Relaxed structures: MgBeZn2S4

In MgBeZn2S4, every Mg atom was replaced by Cd or Hg. Each began in the structure of MgBeZn2S4, and the atoms and the lattice relaxed within its symmetry.

MgBeZn2S4 (R3m), relaxed in r2SCAN (our DFT code):
{"group": "R3m", "cell": {"a": 3.765, "c": 37.187}, "sites": [["Be", "3a", 0, 0, 0.2528], ["Mg", "3a", 0, 0, 0.5032], ["S", "3a", 0, 0, 0.0597], ["S", "3a", 0, 0, 0.3089], ["S", "3a", 0, 0, 0.5692], ["S", "3a", 0, 0, 0.8106], ["Zn", "3a", 0, 0, 0.7483], ["Zn", "3a", 0, 0, 0.9973]]}

MgBeZn2S4 (R3m), relaxed in LDA (our DFT code):
{"group": "R3m", "cell": {"a": 3.703, "c": 36.671}, "sites": [["Be", "3a", 0, 0, 0.2528], ["Mg", "3a", 0, 0, 0.5035], ["S", "3a", 0, 0, 0.0595], ["S", "3a", 0, 0, 0.309], ["S", "3a", 0, 0, 0.5697], ["S", "3a", 0, 0, 0.8101], ["Zn", "3a", 0, 0, 0.748], ["Zn", "3a", 0, 0, 0.9974]]}

CdBeZn2S4 (R3m), relaxed in r2SCAN (our DFT code):
{"group": "R3m", "cell": {"a": 3.788, "c": 37.832}, "sites": [["Be", "3a", 0, 0, 0.2544], ["Cd", "3a", 0, 0, 0.5049], ["S", "3a", 0, 0, 0.0585], ["S", "3a", 0, 0, 0.3094], ["S", "3a", 0, 0, 0.5714], ["S", "3a", 0, 0, 0.8074], ["Zn", "3a", 0, 0, 0.7465], ["Zn", "3a", 0, 0, 0.9974]]}

CdBeZn2S4 (R3m), relaxed in PBEsol (VASP):
{"group": "R3m", "cell": {"a": 3.765, "c": 37.576}, "sites": [["Be", "3a", 0, 0, 0.746], ["Cd", "3a", 0, 0, 0.4949], ["S", "3a", 0, 0, 0.1924], ["S", "3a", 0, 0, 0.4284], ["S", "3a", 0, 0, 0.6907], ["S", "3a", 0, 0, 0.9414], ["Zn", "3a", 0, 0, 0.0027], ["Zn", "3a", 0, 0, 0.2534]]}

CdBeZn2S4 (R3m), relaxed in LDA (our DFT code):
{"group": "R3m", "cell": {"a": 3.722, "c": 37.149}, "sites": [["Be", "3a", 0, 0, 0.2539], ["Cd", "3a", 0, 0, 0.5051], ["S", "3a", 0, 0, 0.0586], ["S", "3a", 0, 0, 0.3093], ["S", "3a", 0, 0, 0.5715], ["S", "3a", 0, 0, 0.8076], ["Zn", "3a", 0, 0, 0.7466], ["Zn", "3a", 0, 0, 0.9973]]}

HgBeZn2S4 (R3m), relaxed in LDA (our DFT code):
{"group": "R3m", "cell": {"a": 3.721, "c": 37.361}, "sites": [["Be", "3a", 0, 0, 0.2541], ["Hg", "3a", 0, 0, 0.5065], ["S", "3a", 0, 0, 0.0581], ["S", "3a", 0, 0, 0.3092], ["S", "3a", 0, 0, 0.572], ["S", "3a", 0, 0, 0.8067], ["Zn", "3a", 0, 0, 0.7462], ["Zn", "3a", 0, 0, 0.9973]]}

CdBeZn2S4 (R3m), held on the lattice of MgBeZn2S4, relaxed in r2SCAN (our DFT code):
{"group": "R3m", "cell": {"a": 3.765, "c": 37.188}, "sites": [["Be", "3a", 0, 0, 0.2542], ["Cd", "3a", 0, 0, 0.505], ["S", "3a", 0, 0, 0.0587], ["S", "3a", 0, 0, 0.3095], ["S", "3a", 0, 0, 0.5718], ["S", "3a", 0, 0, 0.8075], ["Zn", "3a", 0, 0, 0.7463], ["Zn", "3a", 0, 0, 0.9972]]}

CdBeZn2S4 (R3m), held on the lattice of MgBeZn2S4, relaxed in PBEsol (VASP):
{"group": "R3m", "cell": {"a": 3.743, "c": 37.05}, "sites": [["Be", "3a", 0, 0, 0.2538], ["Cd", "3a", 0, 0, 0.5052], ["S", "3a", 0, 0, 0.0587], ["S", "3a", 0, 0, 0.3093], ["S", "3a", 0, 0, 0.5719], ["S", "3a", 0, 0, 0.8076], ["Zn", "3a", 0, 0, 0.7464], ["Zn", "3a", 0, 0, 0.9971]]}

CdBeZn2S4 (R3m), held on the lattice of MgBeZn2S4, relaxed in LDA (our DFT code):
{"group": "R3m", "cell": {"a": 3.703, "c": 36.672}, "sites": [["Be", "3a", 0, 0, 0.2537], ["Cd", "3a", 0, 0, 0.5052], ["S", "3a", 0, 0, 0.0587], ["S", "3a", 0, 0, 0.3094], ["S", "3a", 0, 0, 0.5718], ["S", "3a", 0, 0, 0.8076], ["Zn", "3a", 0, 0, 0.7464], ["Zn", "3a", 0, 0, 0.9972]]}
